Relaxed structures: Cd3ZnSTe3

In Cd3ZnSTe3, every Zn atom was replaced by Mg or Hg. Each began in the structure of Cd3ZnSTe3, and the atoms and the lattice relaxed within its symmetry.

Cd3ZnSTe3 (R3m), relaxed in LDA (CP2K):
{"group": "R3m", "cell": {"a": 4.366, "c": 42.961}, "sites": [["Cd", "3a", 0, 0, 0.2539], ["Cd", "3a", 0, 0, 0.7513], ["Cd", "3a", 0, 0, 0.9942], ["S", "3a", 0, 0, 0.3122], ["Te", "3a", 0, 0, 0.0592], ["Te", "3a", 0, 0, 0.5619], ["Te", "3a", 0, 0, 0.816], ["Zn", "3a", 0, 0, 0.5013]]}

Cd3HgSTe3 (R3m), relaxed in r2SCAN (our DFT code):
{"group": "R3m", "cell": {"a": 4.523, "c": 44.295}, "sites": [["Cd", "3a", 0, 0, 0.2559], ["Cd", "3a", 0, 0, 0.7481], ["Cd", "3a", 0, 0, 0.9941], ["Hg", "3a", 0, 0, 0.5022], ["S", "3a", 0, 0, 0.3134], ["Te", "3a", 0, 0, 0.0582], ["Te", "3a", 0, 0, 0.566], ["Te", "3a", 0, 0, 0.8119]]}

Cd3HgSTe3 (R3m), relaxed in PBEsol (our DFT code):
{"group": "R3m", "cell": {"a": 4.479, "c": 43.866}, "sites": [["Cd", "3a", 0, 0, 0.256], ["Cd", "3a", 0, 0, 0.7481], ["Cd", "3a", 0, 0, 0.9941], ["Hg", "3a", 0, 0, 0.5022], ["S", "3a", 0, 0, 0.3135], ["Te", "3a", 0, 0, 0.0582], ["Te", "3a", 0, 0, 0.566], ["Te", "3a", 0, 0, 0.8119]]}
